Computed properties of HfTaGe (Ima2)

This crystal was built from HfTaGa (Ima2) by replacing Ga by Ge.

r2SCAN: meta-GGA DFT (our DFT code), gave the structure
HSE06: hybrid DFT (our DFT code), relaxed for itself

Computing times, on virtual CPUs of a shared AMD EPYC server
Method | k-points | One run
r2SCAN (our DFT code) | 8×8×8 | 68 s on 1 CPU
r2SCAN-L (VASP) | 8×8×8 | not given
r2SCAN+D3(BJ)-ATM+SOC (our DFT code) | 8×8×8 | 2.2 min on 2 CPUs
HSE06 (our DFT code) | 7×7×7 | 72 s on 6 CPUs
One run is the wall time to compute the 6-atom cell from scratch, at fixed geometry with those k-points, plus any analysis of its bands, orbitals and charges, which differs between methods.

The plasma energy is the unscreened one, from the bands' slopes on the Fermi surface, which was sampled on a fine grid of its own, and not on the k-mesh. It is not the plasmon's energy, which is shifted by transitions between bands. Among metals that have been measured, Drude fits to optical data mostly come within 10% of such values for simple and noble metals. They are up to about 40% lower for transition metals and their compounds, and lower still for strongly correlated ones. The mean over directions is a root mean square. Spin-orbit coupling can matter with Hf and Ta: in tests on metals with 5d elements, it lowered the plasma energy by 5% typically and 17% at most. The resistivity is only the part that phonons cause in a perfect, ordered crystal, by the Boltzmann equation with harmonic phonons and no thermal expansion. In tests, half of 74 compounds measured 1.1 to 2 times r2SCAN's value, or 1.2 to 2.1 times PBEsol's, in part from their defects. A quarter measured more, carbides often several times as much, and a few about a third less than was computed. Spin-orbit coupling is left out, and can matter with Hf or Ta: in tests with Ta, W, Re, Ir and Pt, leaving it out put the resistivity 4 to 36% low. The mean over directions is the inverse of the mean conductivity, and is near a polycrystal's value. HSE06 tends to make a metal's bands too wide and its moments too large, so a GGA is often nearer to measurement.

{"space_group": "Ima2 (No. 46)", "abc_angstrom": [5.254, 6.39, 6.372], "angles": [90, 90, 90], "sites": [["Ge", "4a", 0, 0, 0.6501], ["Hf", "4b", 0.25, 0.6557, 0.4974], ["Ta", "4b", 0.25, 0.1603, 0.3116]]}

Method | Formation energy (eV/atom) | Volume per atom (Å³) | Resistivity from phonons at 300 K (mean over directions), in μΩ cm | Drude plasma energy (mean over directions), in eV
r2SCAN | −0.523 | 17.83 | 30.3 | 3.96
HSE06 | −0.567 | 17.87 | n/a | n/a

It has no band gap in r2SCAN, and the states at the Fermi level are mainly Ta d and Hf d. It has none in HSE06 either.

At 0 K, r2SCAN finds no imaginary vibration in a supercell of 48 atoms.